Crystal record: Ti3Ta2NbGeSi2 (Amm2)

This crystal was modelled from Ti3Nb3GeSi2 (P-62m) by replacing 66.7% of the Nb by Ta in an ordered pattern.

Method
Structure relaxed by r2SCAN in our DFT code. Relaxed separately: the hybrid HISS+SOC (our DFT code) and the machine-learned potential PET-MAD-S 1.6.

Computing times, on virtual CPUs of a shared AMD EPYC server
Method | k-points | One run
r2SCAN (our DFT code) | 5×5×9 | 76 s on 1 CPU
HISS+SOC (our DFT code) | 5×5×9 | 3.8 min on 16 CPUs
PET-MAD-S 1.6 | n/a | under 1 s on 1 CPU
One run is the wall time to compute the 9-atom cell from scratch, at fixed geometry with those k-points, plus any analysis of its bands, orbitals and charges, which differs between methods.

HISS+SOC tends to make a metal's bands too wide and its moments too large, so a GGA is often nearer to measurement. HISS is a doubly range-separated hybrid on PBE, with exact exchange only at middle range. The density of states is a broadened average over interpolated bands, and can be 20% or more from the value at the Fermi level itself. The k-mesh alone can make changes of about 3% in the density of states, so its trend here is hardly resolved.

Structure
data_Ti3Ta2NbGeSi2
_symmetry_space_group_name_H-M 'Amm2'
_symmetry_Int_Tables_number 38
_cell_length_a 3.549
_cell_length_b 11.847
_cell_length_c 6.817
_cell_angle_alpha 90
_cell_angle_beta 90
_cell_angle_gamma 90
loop_
_atom_site_label
_atom_site_fract_x
_atom_site_fract_y
_atom_site_fract_z
Si1 0 0.3326 0.0002
Ti1 0 0.1286 0.1283
Ti2 0 0 0.7412
Ge1 0.5 0 0.9991
Ta1 0.5 0.2915 0.292
Nb1 0.5 0 0.4187

Properties
Property | Method and value
Formation energy (eV/atom) | r2SCAN gives −0.641, PET-MAD-S 1.6 gives −0.648
Volume per atom (Å³) | r2SCAN gives 15.92, HISS+SOC gives 15.65, PET-MAD-S 1.6 gives 15.91
Bulk modulus (GPa) | r2SCAN gives 182, PET-MAD-S 1.6 gives 163
Density of states within 0.4 eV of E_F (states/eV per atom) | r2SCAN gives 0.74, HISS+SOC gives 0.50
Shear modulus (GPa) | r2SCAN gives 94, PET-MAD-S 1.6 gives 88

It has no band gap in r2SCAN, and the states at the Fermi level are mainly Ti d. It has none in HISS+SOC either. VdW-DF2 in the program VASP disagrees on the formation energy, giving −0.376 eV/atom.

Stability
At 0 K, PBEsol in our DFT code finds no imaginary vibration at the zone centre.